Relaxed structures: SnGeO2

One point defect at a time was put into SnGeO2: O vacancy (next to 4 Ge); Ge vacancy; Li interstitial. The perfect cell has 32 atoms. Its lattice was held, and the atoms relaxed.

A neutral O vacancy (next to 4 Ge) in SnGeO2 (P4/nmm), 32-atom cell, relaxed in rVV10:
{"group": "P-4m2", "cell": {"a": 7.555, "c": 9.43}, "sites": [["Ge", "4j", 0, 0.2518, 0.8981], ["Ge", "4k", 0.2528, 0.5, 0.1073], ["O", "1b", 0.5, 0.5, 0], ["O", "1c", 0.5, 0.5, 0.5], ["O", "1d", 0, 0, 0.5], ["O", "2g", 0, 0.5, 0.4985], ["O", "2g", 0, 0.5, 0.9984], ["O", "4h", 0.2546, 0.2546, 0], ["O", "4i", 0.25, 0.25, 0.5], ["Sn", "4j", 0, 0.2497, 0.3716], ["Sn", "4k", 0.2487, 0.5, 0.6277]]}

A neutral Li interstitial in SnGeO2 (P4/nmm), 32-atom cell, relaxed in rVV10:
{"group": "P4mm", "cell": {"a": 7.555, "c": 9.43}, "sites": [["Ge", "1a", 0, 0, 0.1045], ["Ge", "1b", 0.5, 0.5, 0.0972], ["Ge", "2c", 0, 0.5, 0.1055], ["Ge", "4d", 0.2492, 0.2492, 0.8913], ["Li", "1b", 0.5, 0.5, 0.3745], ["O", "4e", 0, 0.2483, 0.5056], ["O", "4e", 0, 0.2519, 0.9979], ["O", "4f", 0.2533, 0.5, 0.9984], ["O", "4f", 0.2555, 0.5, 0.4921], ["Sn", "1a", 0, 0, 0.6397], ["Sn", "1b", 0.5, 0.5, 0.645], ["Sn", "2c", 0, 0.5, 0.6286], ["Sn", "4d", 0.2398, 0.2398, 0.3707]]}
